Relaxed structures: MgV2O5

In MgV2O5, every V atom was replaced by Cr or Ta. Each began in the structure of MgV2O5, and the atoms and the lattice relaxed within its symmetry.

MgCr2O5 (Cmcm), spin-polarized, relaxed in r2SCAN (our DFT code):
{"group": "Cmcm", "cell": {"a": 3.6, "b": 9.927, "c": 11.097}, "sites": [["Cr", "8f", 0, 0.2116, 0.0975], ["Mg", "4c", 0, 0.0984, 0.75], ["O", "4c", 0, 0.3042, 0.25], ["O", "8f", 0, 0.0504, 0.1304], ["O", "8f", 0, 0.2272, 0.5768]]}

MgCr2O5 (Cmcm), spin-polarized, relaxed in PBEsol (VASP):
{"group": "Cmcm", "cell": {"a": 3.599, "b": 9.908, "c": 11.067}, "sites": [["Cr", "8f", 0, 0.2119, 0.0969], ["Mg", "4c", 0, 0.0991, 0.75], ["O", "4c", 0, 0.3035, 0.25], ["O", "8f", 0, 0.0504, 0.1302], ["O", "8f", 0, 0.2271, 0.5769]]}

MgTa2O5 (Cmcm), unstable to distortion according to a learned potential, relaxed in PBEsol (VASP):
{"group": "Cmcm", "cell": {"a": 3.871, "b": 10.211, "c": 11.391}, "sites": [["Mg", "4c", 0, 0.0813, 0.75], ["O", "4c", 0, 0.3333, 0.25], ["O", "8f", 0, 0.0612, 0.1291], ["O", "8f", 0, 0.209, 0.5976], ["Ta", "8f", 0, 0.2302, 0.0913]]}

MgCr2O5 (Cmcm), held on the lattice of MgV2O5, spin-polarized, relaxed in r2SCAN (our DFT code):
{"group": "Cmcm", "cell": {"a": 3.666, "b": 10.008, "c": 10.997}, "sites": [["Cr", "8f", 0, 0.2118, 0.0972], ["Mg", "4c", 0, 0.099, 0.75], ["O", "4c", 0, 0.3059, 0.25], ["O", "8f", 0, 0.0517, 0.1303], ["O", "8f", 0, 0.2297, 0.5777]]}

MgCr2O5 (Cmcm), held on the lattice of MgV2O5, spin-polarized, relaxed in PBEsol (VASP):
{"group": "Cmcm", "cell": {"a": 3.658, "b": 10.022, "c": 10.964}, "sites": [["Cr", "8f", 0, 0.2126, 0.0968], ["Mg", "4c", 0, 0.0985, 0.75], ["O", "4c", 0, 0.306, 0.25], ["O", "8f", 0, 0.0527, 0.1302], ["O", "8f", 0, 0.229, 0.5777]]}
